Relaxed structures: WNb3

In strained WNb3, one Nb atom in 24 (site 2 of 3) was replaced by Ta or Re. All runs used one cell of 32 atoms, in which the atoms and the lattice normal to the strained plane relaxed.

WNb3 (Pmmm), under -0.8% of biaxial strain in the (100) plane ({110} on the underlying cubic axes), relaxed in PBEsol:
{"group": "Pmmm", "cell": {"a": 3.211, "b": 4.538, "c": 4.623}, "sites": [["Nb", "1b", 0.5, 0, 0], ["Nb", "1c", 0, 0, 0.5], ["Nb", "1e", 0, 0.5, 0], ["W", "1h", 0.5, 0.5, 0.5]]}

Ta substituting for Nb (site 2 of 3) in WNb3 (Pmmm), under -0.8% of biaxial strain in the (100) plane ({110} on the underlying cubic axes), 1 in 24, relaxed in PBEsol:
{"group": "Immm", "cell": {"a": 9.076, "b": 9.25, "c": 12.846}, "sites": [["Nb", "2b", 0, 0.5, 0.5], ["Nb", "2c", 0, 0, 0.5], ["Nb", "2d", 0, 0.5, 0], ["Nb", "4i", 0, 0, 0.2491], ["Nb", "4j", 0, 0.5, 0.25], ["Nb", "8l", 0, 0.2496, 0.3752], ["Nb", "8l", 0, 0.2504, 0.1253], ["Nb", "8m", 0.2493, 0.5, 0.3746], ["Nb", "8m", 0.2498, 0, 0.3752], ["Ta", "2a", 0, 0, 0], ["W", "8k", 0.25, 0.25, 0.25], ["W", "8n", 0.2492, 0.2491, 0]]}

Re substituting for Nb (site 2 of 3) in WNb3 (Pmmm), under -0.8% of biaxial strain in the (100) plane ({110} on the underlying cubic axes), 1 in 24, relaxed in PBEsol:
{"group": "Immm", "cell": {"a": 9.076, "b": 9.197, "c": 12.846}, "sites": [["Nb", "2b", 0, 0.5, 0.5], ["Nb", "2c", 0, 0, 0.5], ["Nb", "2d", 0, 0.5, 0], ["Nb", "4i", 0, 0, 0.2498], ["Nb", "4j", 0, 0.5, 0.25], ["Nb", "8l", 0, 0.2471, 0.1238], ["Nb", "8l", 0, 0.2508, 0.3747], ["Nb", "8m", 0.247, 0, 0.1238], ["Nb", "8m", 0.2494, 0.5, 0.1253], ["Re", "2a", 0, 0, 0], ["W", "8k", 0.25, 0.25, 0.25], ["W", "8n", 0.2497, 0.2495, 0]]}
